Relaxed structures: YZrN2

In YZrN2, one Y atom in 8 was replaced by Ti or In. All runs used one cell of 32 atoms, in which the atoms and the lattice relaxed.

YZrN2 (P4/mmm), relaxed in r2SCAN+SOC:
{"group": "P4/mmm", "cell": {"a": 3.346, "c": 4.714}, "sites": [["N", "1b", 0, 0, 0.5], ["N", "1c", 0.5, 0.5, 0], ["Y", "1a", 0, 0, 0], ["Zr", "1d", 0.5, 0.5, 0.5]]}

YZrN2 (P4/mmm), relaxed in HISS:
{"group": "P4/mmm", "cell": {"a": 3.325, "c": 4.688}, "sites": [["N", "1b", 0, 0, 0.5], ["N", "1c", 0.5, 0.5, 0], ["Y", "1a", 0, 0, 0], ["Zr", "1d", 0.5, 0.5, 0.5]]}

Ti substituting for Y in YZrN2 (P4/mmm), 1 in 8, relaxed in r2SCAN:
{"group": "I4/mmm", "cell": {"a": 9.386, "c": 9.361}, "sites": [["N", "4d", 0, 0.5, 0.25], ["N", "4e", 0, 0, 0.2411], ["N", "8f", 0.25, 0.25, 0.25], ["N", "8i", 0, 0.2391, 0], ["N", "8j", 0, 0.2504, 0.5], ["Ti", "2a", 0, 0, 0], ["Y", "2b", 0, 0, 0.5], ["Y", "4c", 0, 0.5, 0], ["Y", "8h", 0.2493, 0.2493, 0], ["Zr", "16n", 0, 0.2455, 0.2468]]}

Ti substituting for Y in YZrN2 (P4/mmm), 1 in 8, relaxed in PBEsol:
{"group": "I4/mmm", "cell": {"a": 9.31, "c": 9.289}, "sites": [["N", "4d", 0, 0.5, 0.25], ["N", "4e", 0, 0, 0.2403], ["N", "8f", 0.25, 0.25, 0.25], ["N", "8i", 0, 0.2382, 0], ["N", "8j", 0, 0.2504, 0.5], ["Ti", "2a", 0, 0, 0], ["Y", "2b", 0, 0, 0.5], ["Y", "4c", 0, 0.5, 0], ["Y", "8h", 0.2491, 0.2491, 0], ["Zr", "16n", 0, 0.2465, 0.2476]]}

Ti substituting for Y in YZrN2 (P4/mmm), 1 in 8, relaxed in r2SCAN+SOC:
{"group": "I4/mmm", "cell": {"a": 9.386, "c": 9.359}, "sites": [["N", "4d", 0, 0.5, 0.25], ["N", "4e", 0, 0, 0.2412], ["N", "8f", 0.25, 0.25, 0.25], ["N", "8i", 0, 0.2392, 0], ["N", "8j", 0, 0.2504, 0.5], ["Ti", "2a", 0, 0, 0], ["Y", "2b", 0, 0, 0.5], ["Y", "4c", 0, 0.5, 0], ["Y", "8h", 0.2494, 0.2494, 0], ["Zr", "16n", 0, 0.2454, 0.2467]]}

Ti substituting for Y in YZrN2 (P4/mmm), 1 in 8, relaxed in HISS:
{"group": "I4/mmm", "cell": {"a": 9.329, "c": 9.307}, "sites": [["N", "4d", 0, 0.5, 0.25], ["N", "4e", 0, 0, 0.2419], ["N", "8f", 0.25, 0.25, 0.25], ["N", "8i", 0, 0.2387, 0], ["N", "8j", 0, 0.2505, 0.5], ["Ti", "2a", 0, 0, 0], ["Y", "2b", 0, 0, 0.5], ["Y", "4c", 0, 0.5, 0], ["Y", "8h", 0.2497, 0.2497, 0], ["Zr", "16n", 0, 0.2442, 0.2461]]}

Ti substituting for Y in YZrN2 (P4/mmm), 1 in 8, relaxed in HSE06:
{"group": "I4/mmm", "cell": {"a": 9.343, "c": 9.319}, "sites": [["N", "4d", 0, 0.5, 0.25], ["N", "4e", 0, 0, 0.2413], ["N", "8f", 0.25, 0.25, 0.25], ["N", "8i", 0, 0.2386, 0], ["N", "8j", 0, 0.2504, 0.5], ["Ti", "2a", 0, 0, 0], ["Y", "2b", 0, 0, 0.5], ["Y", "4c", 0, 0.5, 0], ["Y", "8h", 0.2495, 0.2495, 0], ["Zr", "16n", 0, 0.2447, 0.2464]]}

In substituting for Y in YZrN2 (P4/mmm), 1 in 8, relaxed in r2SCAN:
{"group": "I4/mmm", "cell": {"a": 9.432, "c": 9.416}, "sites": [["In", "2a", 0, 0, 0], ["N", "4d", 0, 0.5, 0.25], ["N", "4e", 0, 0, 0.2473], ["N", "8f", 0.25, 0.25, 0.25], ["N", "8i", 0, 0.2476, 0], ["N", "8j", 0, 0.2495, 0.5], ["Y", "2b", 0, 0, 0.5], ["Y", "4c", 0, 0.5, 0], ["Y", "8h", 0.2482, 0.2482, 0], ["Zr", "16n", 0, 0.2519, 0.2519]]}

In substituting for Y in YZrN2 (P4/mmm), 1 in 8, relaxed in PBEsol:
{"group": "I4/mmm", "cell": {"a": 9.361, "c": 9.345}, "sites": [["In", "2a", 0, 0, 0], ["N", "4d", 0, 0.5, 0.25], ["N", "4e", 0, 0, 0.2479], ["N", "8f", 0.25, 0.25, 0.25], ["N", "8i", 0, 0.2484, 0], ["N", "8j", 0, 0.2494, 0.5], ["Y", "2b", 0, 0, 0.5], ["Y", "4c", 0, 0.5, 0], ["Y", "8h", 0.2482, 0.2482, 0], ["Zr", "16n", 0, 0.2517, 0.252]]}

In substituting for Y in YZrN2 (P4/mmm), 1 in 8, relaxed in r2SCAN+SOC:
{"group": "I4/mmm", "cell": {"a": 9.431, "c": 9.416}, "sites": [["In", "2a", 0, 0, 0], ["N", "4d", 0, 0.5, 0.25], ["N", "4e", 0, 0, 0.2472], ["N", "8f", 0.25, 0.25, 0.25], ["N", "8i", 0, 0.2475, 0], ["N", "8j", 0, 0.2495, 0.5], ["Y", "2b", 0, 0, 0.5], ["Y", "4c", 0, 0.5, 0], ["Y", "8h", 0.2482, 0.2482, 0], ["Zr", "16n", 0, 0.2518, 0.2519]]}

In substituting for Y in YZrN2 (P4/mmm), 1 in 8, relaxed in HISS:
{"group": "I4/mmm", "cell": {"a": 9.371, "c": 9.358}, "sites": [["In", "2a", 0, 0, 0], ["N", "4d", 0, 0.5, 0.25], ["N", "4e", 0, 0, 0.2468], ["N", "8f", 0.25, 0.25, 0.25], ["N", "8i", 0, 0.2469, 0], ["N", "8j", 0, 0.2494, 0.5], ["Y", "2b", 0, 0, 0.5], ["Y", "4c", 0, 0.5, 0], ["Y", "8h", 0.2483, 0.2483, 0], ["Zr", "16n", 0, 0.2522, 0.2514]]}

In substituting for Y in YZrN2 (P4/mmm), 1 in 8, relaxed in HSE06:
{"group": "I4/mmm", "cell": {"a": 9.39, "c": 9.373}, "sites": [["In", "2a", 0, 0, 0], ["N", "4d", 0, 0.5, 0.25], ["N", "4e", 0, 0, 0.2474], ["N", "8f", 0.25, 0.25, 0.25], ["N", "8i", 0, 0.2476, 0], ["N", "8j", 0, 0.2494, 0.5], ["Y", "2b", 0, 0, 0.5], ["Y", "4c", 0, 0.5, 0], ["Y", "8h", 0.2482, 0.2482, 0], ["Zr", "16n", 0, 0.2523, 0.2517]]}
